Crystal record: Au8In2Bi (P-1)

The starting structure is a calculated one from the Alexandria database (agm005970829).

The geometry is from r2SCAN (VASP, 450 eV cutoff) under symmetry constraints. Single-point runs followed with the hybrid HSE06 (VASP). Values from PBEsol (VASP) follow a separate relaxation.

Computing times, on virtual CPUs of a shared Intel Xeon server
Method | k-points | One run
r2SCAN (VASP) | 7×6×5 | 4.5 min on 8 CPUs
PBEsol (VASP) | 7×6×5 | 3.6 min on 4 CPUs
LAK (VASP) | 7×6×5 | 4.3 min on 12 CPUs
OFR2 (VASP) | 7×6×5 | 1.8 min on 12 CPUs
HSE06 (VASP) | 6×6×6 | 2.5 h on 16 CPUs
One run is the wall time to compute the 11-atom cell from scratch, at fixed geometry with those k-points, plus any analysis of its bands, orbitals and charges, which differs between methods. HSE06 (VASP) takes its exact exchange from every second k-point along each axis.

HSE06 tends to make a metal's bands too wide and its moments too large, so a GGA is often nearer to measurement. The density of states is a broadened average over interpolated bands, and can be 20% or more from the value at the Fermi level itself. The k-mesh alone can make changes of about 3% in the density of states, so its trend here is hardly resolved.

Property | Method and value
Formation energy (eV/atom) | r2SCAN gives −0.063, PBEsol gives −0.065
Volume per atom (Å³) | r2SCAN gives 20.23, PBEsol gives 19.62
Density of states within 0.4 eV of E_F (states/eV per atom) | r2SCAN gives 0.30, HSE06 gives 0.25, PBEsol gives 0.32

It has no band gap in r2SCAN. It has none in HSE06 either.

The machine-learned potential MACE-MPA-0 relaxes the crystal into a higher symmetry, or very nearly so.

The crystal is triclinic (P-1). Its primitive cell in fractional coordinates:
a, b, c = 5.224, 5.721, 8.209 Å; α, β, γ = 67.64°, 79.22°, 88.84°
In 0.1988 0.3565 0.3098
In 0.8012 0.6435 0.6902
Au 0.2175 0.8385 0.3466
Au 0.7825 0.1615 0.6534
Au 0.2963 0.4189 0.6651
Au 0.7037 0.5811 0.3349
Au 0.2876 0.9146 0.666
Au 0.7124 0.0854 0.334
Au 0.4919 0.2561 0.0048
Au 0.5081 0.7439 0.9952
Bi 0 0 0